Relaxed structures: Mg3SnSSe3

In Mg3SnSSe3, a fraction x of the Se atoms was replaced by Te. Every composition used one cell of 8 atoms with 3 of these sites, and the atoms and the lattice relaxed.

Mg3SnSSe3 (Cm), relaxed in HSE06 (VASP):
{"group": "Cm", "cell": {"a": 13.064, "b": 3.913, "c": 6.835, "beta": 100.31}, "sites": [["Mg", "2a", 0.003, 0.5, 0.4874], ["Mg", "2a", 0.2566, 0.5, 0.246], ["Mg", "2a", 0.489, 0.5, 0.0074], ["S", "2a", 0.3792, 0, 0.1431], ["Se", "2a", 0.1132, 0.5, 0.8926], ["Se", "2a", 0.1242, 0, 0.3591], ["Se", "2a", 0.3876, 0.5, 0.6119], ["Sn", "2a", 0.2473, 0, 0.7525]]}

Mg3SnSSe3 (Cm), relaxed in r2SCAN (VASP):
{"group": "Cm", "cell": {"a": 13.089, "b": 3.916, "c": 6.85, "beta": 100.32}, "sites": [["Mg", "2a", 0.0029, 0.5, 0.4876], ["Mg", "2a", 0.2565, 0.5, 0.246], ["Mg", "2a", 0.4892, 0.5, 0.0073], ["S", "2a", 0.3793, 0, 0.143], ["Se", "2a", 0.1131, 0.5, 0.8925], ["Se", "2a", 0.1241, 0, 0.3594], ["Se", "2a", 0.3876, 0.5, 0.6118], ["Sn", "2a", 0.2473, 0, 0.7524]]}

Mg3SnSSe3 (Cm), relaxed in WC (SIESTA):
{"group": "Cm", "cell": {"a": 13.136, "b": 3.943, "c": 6.859, "beta": 100.33}, "sites": [["Mg", "2a", 0.005, 0.5, 0.4902], ["Mg", "2a", 0.2559, 0.5, 0.245], ["Mg", "2a", 0.4877, 0.5, 0.0066], ["S", "2a", 0.379, 0, 0.143], ["Se", "2a", 0.1127, 0.5, 0.8908], ["Se", "2a", 0.1244, 0, 0.3586], ["Se", "2a", 0.3869, 0.5, 0.6117], ["Sn", "2a", 0.2485, 0, 0.7541]]}

Mg3SnSTeSe2 (Cm), relaxed in PBEsol (GPAW):
{"group": "Cm", "cell": {"a": 13.199, "b": 3.981, "c": 6.975, "beta": 100.66}, "sites": [["Mg", "2a", 0.0104, 0.5, 0.4704], ["Mg", "2a", 0.2545, 0.5, 0.2315], ["Mg", "2a", 0.4906, 0.5, 0.0215], ["S", "2a", 0.3779, 0, 0.1377], ["Se", "2a", 0.1126, 0.5, 0.8998], ["Se", "2a", 0.1258, 0, 0.3603], ["Sn", "2a", 0.2425, 0, 0.7644], ["Te", "2a", 0.3857, 0.5, 0.6144]]}

Mg3SnSTeSe2 (Cm), relaxed in r2SCAN (VASP):
{"group": "Cm", "cell": {"a": 13.225, "b": 3.99, "c": 7.146, "beta": 100.12}, "sites": [["Mg", "2a", 0.0025, 0.5, 0.4491], ["Mg", "2a", 0.2564, 0.5, 0.2364], ["Mg", "2a", 0.4942, 0.5, 0.0209], ["S", "2a", 0.3776, 0, 0.1341], ["Se", "2a", 0.1175, 0.5, 0.9181], ["Se", "2a", 0.1243, 0, 0.365], ["Sn", "2a", 0.2392, 0, 0.7603], ["Te", "2a", 0.3882, 0.5, 0.6162]]}

Mg3SnSTeSe2 (Cm), relaxed in WC (SIESTA):
{"group": "Cm", "cell": {"a": 13.333, "b": 4.026, "c": 7.025, "beta": 100.62}, "sites": [["Mg", "2a", 0.0112, 0.5, 0.4733], ["Mg", "2a", 0.2541, 0.5, 0.2313], ["Mg", "2a", 0.4901, 0.5, 0.0208], ["S", "2a", 0.378, 0, 0.1383], ["Se", "2a", 0.1122, 0.5, 0.8986], ["Se", "2a", 0.1256, 0, 0.3598], ["Sn", "2a", 0.2433, 0, 0.7644], ["Te", "2a", 0.3854, 0.5, 0.6135]]}

Mg3SnSTe2Se (Cm), relaxed in PBEsol (GPAW):
{"group": "Cm", "cell": {"a": 13.45, "b": 4.051, "c": 7.126, "beta": 100.14}, "sites": [["Mg", "2a", 0.2641, 0.5, 0.2219], ["Mg", "2a", 0.49, 0.5, 0.0082], ["Mg", "2a", 0.4981, 0, 0.473], ["S", "2a", 0.3805, 0, 0.1386], ["Se", "2a", 0.1159, 0.5, 0.9033], ["Sn", "2a", 0.2394, 0, 0.7706], ["Te", "2a", 0.129, 0, 0.3638], ["Te", "2a", 0.383, 0.5, 0.6207]]}

Mg3SnSTe2Se (Cm), relaxed in r2SCAN (VASP):
{"group": "Cm", "cell": {"a": 13.517, "b": 4.054, "c": 7.328, "beta": 98.91}, "sites": [["Mg", "2a", 0.2644, 0.5, 0.2236], ["Mg", "2a", 0.488, 0, 0.4475], ["Mg", "2a", 0.4949, 0.5, 0.0069], ["S", "2a", 0.3796, 0, 0.1367], ["Se", "2a", 0.1212, 0.5, 0.9242], ["Sn", "2a", 0.2363, 0, 0.7638], ["Te", "2a", 0.1282, 0, 0.3715], ["Te", "2a", 0.3873, 0.5, 0.6258]]}

Mg3SnSTe3 (Cm), relaxed in PBEsol (GPAW):
{"group": "Cm", "cell": {"a": 13.784, "b": 4.113, "c": 7.194, "beta": 100.77}, "sites": [["Mg", "2a", 0.001, 0.5, 0.4713], ["Mg", "2a", 0.2657, 0.5, 0.2361], ["Mg", "2a", 0.4778, 0.5, 0.0192], ["S", "2a", 0.3808, 0, 0.1425], ["Sn", "2a", 0.245, 0, 0.7584], ["Te", "2a", 0.1143, 0.5, 0.895], ["Te", "2a", 0.1291, 0, 0.3618], ["Te", "2a", 0.3862, 0.5, 0.6158]]}

Mg3SnSTe3 (Cm), relaxed in r2SCAN (VASP):
{"group": "Cm", "cell": {"a": 13.908, "b": 4.139, "c": 7.306, "beta": 100.36}, "sites": [["Mg", "2a", 0.2669, 0.5, 0.239], ["Mg", "2a", 0.4788, 0.5, 0.0176], ["Mg", "2a", 0.4965, 0, 0.4626], ["S", "2a", 0.3824, 0, 0.1432], ["Sn", "2a", 0.2421, 0, 0.7535], ["Te", "2a", 0.1175, 0.5, 0.9034], ["Te", "2a", 0.1279, 0, 0.3654], ["Te", "2a", 0.3878, 0.5, 0.6154]]}

Mg3SnSTe3 (Cm), relaxed in WC (SIESTA):
{"group": "Cm", "cell": {"a": 13.897, "b": 4.162, "c": 7.25, "beta": 100.72}, "sites": [["Mg", "2a", 0.0219, 0, 0.9814], ["Mg", "2a", 0.2354, 0, 0.7642], ["Mg", "2a", 0.4982, 0, 0.527], ["S", "2a", 0.1193, 0.5, 0.8576], ["Sn", "2a", 0.254, 0.5, 0.2404], ["Te", "2a", 0.114, 0, 0.385], ["Te", "2a", 0.3711, 0.5, 0.6381], ["Te", "2a", 0.386, 0, 0.1063]]}
